Computed properties of ScAl4InN6 (C2/m)

ScAl4InN6 was built from Sc5InN6 (C2/m; itself made from ScN by substitution) by replacing 80% of the Sc by Al in an ordered pattern.

How was it computed?
Structure relaxed by r2SCAN in the program VASP. Also run on that structure: the hybrid HSE06 (VASP). Relaxed separately: PBEsol (VASP) and the machine-learned potential PET-MAD-S 1.6.

Computing times, on virtual CPUs of a shared Intel Xeon server
Method | k-points | One run
r2SCAN (VASP) | 6×6×4 | not given
r2SCAN (GPAW) | 6×6×4 | 14 min on 4 CPUs
PBEsol (VASP) | 6×6×4 | not given
SCAN (VASP) | 6×6×4 | not given
HSE06 (VASP) | 4×4×3 | not given
PET-MAD-S 1.6 | n/a | 1 s on 1 CPU
One run is the wall time to compute the 12-atom cell from scratch, at fixed geometry with those k-points, plus any analysis of its bands, orbitals and charges, which differs between methods.

Where are the atoms?
Monoclinic, C2/m (No. 12), with a = 9.471 Å, b = 4.325 Å, c = 5.929 Å, β = 108.2°
N 4i (0.817, 0, 0.156), 2b (0, 1/2, 0), 4i (0.184, 0, 0.339), 2d (0, 1/2, 1/2)
Sc 2a (0, 0, 0)
Al 4i (0.331, 0, 0.164), 4i (0.330, 0, 0.667)
In 2c (0, 0, 1/2)

Sc has 6 N at 2.16 to 2.21 Å; Al has 6 N at 1.97 to 2.17 Å; In has 6 N at 2.16 to 2.24 Å.

What is known of its stability?
At 0 K, PET-MAD-S 1.6 finds no imaginary vibration in a supercell of 48 atoms.

What does the calculation predict?
Band gap (eV): r2SCAN gives 2.93, HSE06 gives 3.76, PBEsol gives 2.40
Formation energy (eV/atom): r2SCAN gives −1.211, PBEsol gives −1.122, PET-MAD-S 1.6 gives −1.225
Volume per atom (Å³): r2SCAN gives 9.61, PBEsol gives 9.60, PET-MAD-S 1.6 gives 9.53
Bulk modulus (GPa): PET-MAD-S 1.6 gives 236
Harmonic-mean electron mass (m_e): r2SCAN gives 0.601
Harmonic-mean hole mass (m_e): r2SCAN gives 0.49, PBEsol gives 0.47

In r2SCAN the gap is direct; the valence edge is mainly N p; the conduction edge is mainly Sc d.